Crystal record: V4NiGaC2 (P-6m2)

The starting structure is a calculated one from the Open Quantum Materials Database.

The geometry is from r2SCAN (our DFT code, 500 eV cutoff) under symmetry constraints. Values from the hybrid HSE06 (our DFT code) and PBEsol (our DFT code) follow a separate relaxation.

Computing times, on virtual CPUs of a shared AMD EPYC server
Method | k-points | One run
r2SCAN (our DFT code) | 14×14×3 | 58 s on 1 CPU
r2SCAN (GPAW) | 14×14×3 | not given
PBEsol (our DFT code) | 14×14×3 | 29 s on 1 CPU
r2SCAN+rVV10 (our DFT code) | 14×14×3 | 35 s on 1 CPU
MS1 (VASP) | 14×14×3 | not given
HSE06 (our DFT code) | 11×11×3 | 55 s on 4 CPUs
HSE12s (our DFT code) | 11×11×3 | 49 s on 4 CPUs
One run is the wall time to compute the 8-atom cell from scratch, at fixed geometry with those k-points, plus any analysis of its bands, orbitals and charges, which differs between methods.

The properties listed below are for a state with no moment on Ni. The formation energy's elemental references include diamond-cubic C. The resistivity is only the part that phonons cause in a perfect, ordered crystal, by the Boltzmann equation with harmonic phonons and no thermal expansion. In tests, half of 74 compounds measured 1.1 to 2 times r2SCAN's value, or 1.2 to 2.1 times PBEsol's, in part from their defects. A quarter measured more, carbides often several times as much, and a few about a third less than was computed. The mean over directions is the inverse of the mean conductivity, and is near a polycrystal's value. HSE06 tends to make a metal's bands too wide and its moments too large, so a GGA is often nearer to measurement.

The crystal is hexagonal (P-6m2). Its primitive cell in POSCAR format:
V4NiGaC2
1.0
2.8788 0 0
-1.4394 2.4931 0
0 0 12.5475
C V Ni Ga
2 4 1 1
Direct
0.6667 0.3333 0.2422
0.6667 0.3333 0.7578
0 0 0.3317
0 0 0.6683
0.3333 0.6667 0.1529
0.3333 0.6667 0.8471
0 0 0
0.3333 0.6667 0.5

Property | r2SCAN | HSE06 | PBEsol
Formation energy (eV/atom) | −0.499 | −0.514 | −0.485
Volume per atom (Å³) | 11.26 | 11.06 | 11.08
Resistivity from phonons at 300 K (mean over directions), in μΩ cm | n/a | n/a | 44.7
Bulk modulus (GPa) | n/a | 220 | 211

It has no band gap in r2SCAN, and the states at the Fermi level are mainly V d. It has none in HSE06 or HSE12s either.

At 0 K, PBEsol finds no imaginary vibration in a supercell of 400 atoms, though the machine-learned potential MACE-MPA-0 finds a vibration that is very soft or unstable.